Cubic Rb2PdH6 from first principles

Rb2PdH6 was derived from Na2PdH6 (Fm-3m) by replacing Na by Rb.

Method
We optimised the atoms and lattice with plane-wave r2SCAN in our DFT code, keeping the symmetry. We then ran the hybrid HSE06 (Quantum ESPRESSO) and RPA@r2SCAN (VASP) on the result. For comparison we relaxed it with PBEsol (VASP).

Computing times, on virtual CPUs of a shared AMD EPYC server
Method | k-points | One run
r2SCAN (our DFT code) | 6×6×6 | 16 s on 1 CPU
PBEsol (VASP) | 6×6×6 | not given
r2SCAN+SOC (VASP) | 6×6×6 | not given
MS1 (VASP) | 6×6×6 | not given
sX-LDA (VASP) | 3×3×3 | not given
HSE06 (Quantum ESPRESSO) | 3×3×3 | not given
RPA@r2SCAN (VASP) | n/a | not given
HSE06+BSE (VASP) | 6×6×6 | not given
PBEsol+DMFT (w2dynamics) | 10×10×10 | not given
One run is the wall time to compute the 9-atom cell from scratch, at fixed geometry with those k-points, plus any analysis of its bands, orbitals and charges, which differs between methods. The time of a method with +BSE in its name includes its semilocal bands and screening, but not the run whose gap it borrows. The RPA's time for a cell covers about twenty starts of its program, on the primitive cell and several k-meshes, which count as one run. DMFT's k-points and times are for primitive cells, which can have fewer atoms, and one run covers its bands and all the iterations of its loop.

The HSE06 k-mesh misses a band edge, which was reached by a step of 0.38 eV along the r2SCAN bands. The RPA's numerical error is about 5 meV per atom in a crystal with a clear gap and 15 in one without, or at times three times that, so it doesn't resolve smaller differences.

Structure
Cubic, Fm-3m (No. 225), with a = 8.526 Å
H 24e (0, 0, 0.191)
Rb 8c (1/4, 1/4, 1/4)
Pd 4a (0, 0, 0)

Stability
At 0 K, r2SCAN finds no imaginary vibration at the zone centre.

Properties
Property | Method and value
Band gap (eV) | r2SCAN gives 3.84, HSE06 gives 4.49, PBEsol gives 3.41
Formation energy (eV/atom) | r2SCAN gives −0.288, PBEsol gives −0.278, RPA@r2SCAN gives −0.214
Volume per atom (Å³) | r2SCAN gives 17.22, PBEsol gives 16.70
Mean static permittivity | r2SCAN gives 5.3, PBEsol gives 5.8
Bulk modulus (GPa) | PBEsol gives 15
Harmonic-mean electron mass (m_e) | r2SCAN gives 0.700, PBEsol gives 0.712
Harmonic-mean hole mass (m_e) | PBEsol gives 3.51
Mean electronic permittivity | r2SCAN gives 2.66, PBEsol gives 2.85
Shear modulus (GPa) | PBEsol gives 7
Debye temperature from elasticity (K) | PBEsol gives 199
Highest TO phonon at Γ (cm⁻¹) | r2SCAN gives 1967, PBEsol gives 1949

In r2SCAN the gap is nearly direct; the valence edge is mainly H s. Dynamical mean-field theory (PBEsol+DMFT in w2dynamics; U = 5.1 eV and J = 0.7 eV on Pd d) describes the paramagnet at 600 K. Such results depend on U and J, and a gap is typically 0.6 eV off. The paramagnet is an insulator, whose states are 0% Pd d just below the gap and 13% just above. It has a gap of about 3.4 eV and no large unscreened d moment. Excitons were added by the Bethe-Salpeter equation (HSE06+BSE, in VASP), on r2SCAN bands moved rigidly to the gap of HSE06. In tests, such excitons' binding energies lay 10 to 90% above those of published calculations. The ions are held still. In a polar crystal their screening weakens the real binding, at times severalfold if it is well under 1 eV. The equation's k-mesh and limited bands can put its refractive index 5% off, or 10% near the absorption edge. HSE06's gap is often 1 to 3 eV too narrow in a wide-gap crystal, and about 1 eV in a thin film, which puts the excitons too low by as much, and an index up to 15% too high. In HSE06+BSE, the lowest direct exciton's binding energy is 1.52 eV, the lowest bright exciton's energy is 3.74 eV and the mean refractive index at 589 nm is 1.96. The binding energy counts from the smallest direct gap, and that exciton is dark or weak.